Relaxed structures: Hf4Ti3N7

The amount of C in Hf4Ti3N7 was varied, by putting it in place of one N atom (site 5 of 7) in cells of 42 and 14 atoms. In each cell the atoms and the lattice relaxed.

C substituting for N (site 5 of 7) in Hf4Ti3N7 (R3m), 4.76% C, relaxed in r2SCAN:
42
Lattice="-0.0004 5.4316 0.001 4.7037 -2.7161 0.001 -1.5733 -0.9083 -17.7386" pbc="T T T"
N 3.131 -1.818 -16.611
N 1.559 0.904 -16.611
N -0.002 3.62 -16.611
Hf 3.13 -0.003 -15.355
Hf -0.004 -0.003 -15.33
Hf 1.563 2.714 -15.329
N 1.568 -0.905 -14.002
N -0.009 1.811 -14.003
N 3.131 1.803 -14.002
Hf 3.131 -1.791 -12.64
Hf 1.582 0.891 -12.64
Hf -0.023 3.608 -12.641
N -0.004 -0.002 -11.314
C 3.132 -0.002 -11.312
N 1.564 2.714 -11.313
Hf 1.585 -0.896 -9.989
Hf -0.023 1.821 -9.991
Hf 3.133 1.785 -9.99
N 3.133 -1.81 -8.684
N 1.567 0.902 -8.684
N -0.006 3.618 -8.684
Ti -0.003 -0.004 -7.438
Ti 3.135 -0.001 -7.401
Ti 1.563 2.715 -7.437
N 1.564 -0.908 -6.287
N 0.001 1.808 -6.286
N 3.133 1.812 -6.285
Ti 3.135 -1.817 -5.149
Ti 1.562 0.908 -5.149
Ti 0.004 3.623 -5.144
N -0.001 0 -3.877
N 3.134 -0.001 -3.875
N 1.567 2.715 -3.876
Hf 1.567 -0.906 -2.588
Hf -0.001 1.809 -2.588
Hf 3.134 1.811 -2.587
N 3.136 -1.811 -1.311
N 1.567 0.905 -1.311
N 0 3.621 -1.309
Ti 0 0.006 -0.077
Ti 3.131 -0.003 -0.08
Ti 1.573 2.713 -0.076

C substituting for N (site 5 of 7) in Hf4Ti3N7 (R3m), 4.76% C, relaxed in PBEsol:
42
Lattice="-0.0003 5.3952 0.0015 4.6723 -2.6978 0.0015 -1.5658 -0.904 -17.6371" pbc="T T T"
N 3.107 -1.806 -16.533
N 1.547 0.896 -16.533
N -0.005 3.594 -16.532
Hf 3.107 -0.005 -15.26
Hf -0.006 -0.004 -15.245
Hf 1.55 2.694 -15.244
N 1.556 -0.9 -13.921
N -0.011 1.797 -13.921
N 3.108 1.79 -13.92
Hf 3.108 -1.788 -12.57
Hf 1.563 0.888 -12.57
Hf -0.018 3.586 -12.571
N -0.006 -0.003 -11.246
C 3.109 -0.003 -11.245
N 1.552 2.694 -11.244
Hf 1.566 -0.894 -9.924
Hf -0.019 1.804 -9.925
Hf 3.11 1.779 -9.924
N 3.11 -1.797 -8.615
N 1.556 0.895 -8.615
N -0.009 3.592 -8.615
Ti -0.005 -0.004 -7.396
Ti 3.112 -0.002 -7.369
Ti 1.551 2.696 -7.394
N 1.553 -0.902 -6.248
N -0.001 1.795 -6.248
N 3.112 1.799 -6.246
Ti 3.113 -1.803 -5.111
Ti 1.553 0.9 -5.111
Ti 0.001 3.598 -5.107
N -0.001 0 -3.871
N 3.113 -0.001 -3.87
N 1.556 2.696 -3.87
Hf 1.556 -0.9 -2.577
Hf -0.001 1.797 -2.577
Hf 3.113 1.798 -2.575
N 3.114 -1.799 -1.292
N 1.556 0.899 -1.292
N 0 3.597 -1.291
Ti 0 0.002 -0.082
Ti 3.113 -0.001 -0.084
Ti 1.559 2.697 -0.081

C substituting for N (site 5 of 7) in Hf4Ti3N7 (R3m), 4.76% C, relaxed in HSE06:
42
Lattice="-0.0006 5.4171 0.0009 4.6911 -2.709 0.0009 -1.5684 -0.9055 -17.6707" pbc="T T T"
N 3.123 -1.816 -16.565
N 1.552 0.904 -16.565
N 0.001 3.612 -16.565
Hf -0.003 -0.003 -15.271
Hf 3.122 -0.003 -15.317
Hf 1.56 2.707 -15.271
N 1.567 -0.901 -13.952
N -0.011 1.808 -13.953
N 3.124 1.795 -13.952
Hf 3.123 -1.785 -12.591
Hf 1.579 0.888 -12.591
Hf -0.023 3.598 -12.592
N -0.003 -0.002 -11.263
C 3.124 -0.002 -11.26
N 1.56 2.707 -11.262
Hf 1.582 -0.893 -9.942
Hf -0.024 1.817 -9.943
Hf 3.125 1.78 -9.942
N 3.125 -1.805 -8.632
N 1.563 0.9 -8.632
N -0.005 3.609 -8.632
Ti -0.003 -0.005 -7.396
Ti 3.127 0 -7.352
Ti 1.558 2.708 -7.395
N 1.559 -0.906 -6.26
N 0.001 1.803 -6.26
N 3.125 1.808 -6.259
Ti 3.126 -1.813 -5.14
Ti 1.557 0.905 -5.14
Ti 0.005 3.614 -5.131
N -0.001 -0.001 -3.873
N 3.126 -0.001 -3.871
N 1.562 2.708 -3.872
Hf 1.565 -0.902 -2.581
Hf 0 1.801 -2.582
Hf 3.123 1.807 -2.581
N 3.128 -1.807 -1.305
N 1.563 0.903 -1.305
N -0.001 3.611 -1.298
Ti -0.001 0.021 -0.082
Ti 3.111 -0.01 -0.087
Ti 1.581 2.697 -0.081

C substituting for N (site 5 of 7) in Hf4Ti3N7 (R3m), 14.3% C, relaxed in r2SCAN (doubtful):
14
Lattice="1.5744 2.7269 0 -1.5744 2.7269 0 0 -1.8179 17.7333" pbc="T T T"
N 0 1.818 1.119
Hf 0 3.636 2.375
N 0 0 3.699
Hf 0 1.818 5.101
C 0 3.636 6.413
Hf 0 0 7.741
N 0 1.818 9.087
Ti 0 3.636 10.328
N 0 0 11.46
Ti 0 1.818 12.598
N 0 3.636 13.869
Hf 0 0 15.146
N 0 1.818 16.416
Ti 0 3.636 17.648

C substituting for N (site 5 of 7) in Hf4Ti3N7 (R3m), 14.3% C, relaxed in PBEsol:
14
Lattice="1.5636 2.7082 0 -1.5636 2.7082 0 0 -1.8055 17.6308" pbc="T T T"
N 0 1.805 1.094
Hf 0 3.611 2.363
N 0 0 3.682
Hf 0 1.805 5.066
C 0 3.611 6.38
Hf 0 0 7.705
N 0 1.805 9.047
Ti 0 3.611 10.264
N 0 0 11.396
Ti 0 1.805 12.535
N 0 3.611 13.771
Hf 0 0 15.054
N 0 1.805 16.333
Ti 0 3.611 17.54

C substituting for N (site 5 of 7) in Hf4Ti3N7 (R3m), 14.3% C, relaxed in HSE06:
14
Lattice="1.5699 2.7192 0 -1.5699 2.7192 0 0 -1.8128 17.6772" pbc="T T T"
N 0 1.813 1.099
Hf 0 3.626 2.359
N 0 0 3.681
Hf 0 1.813 5.083
C 0 3.626 6.399
Hf 0 0 7.722
N 0 1.813 9.075
Ti 0 3.626 10.312
N 0 0 11.425
Ti 0 1.813 12.547
N 0 3.626 13.818
Hf 0 0 15.103
N 0 1.813 16.369
Ti 0 3.626 17.587
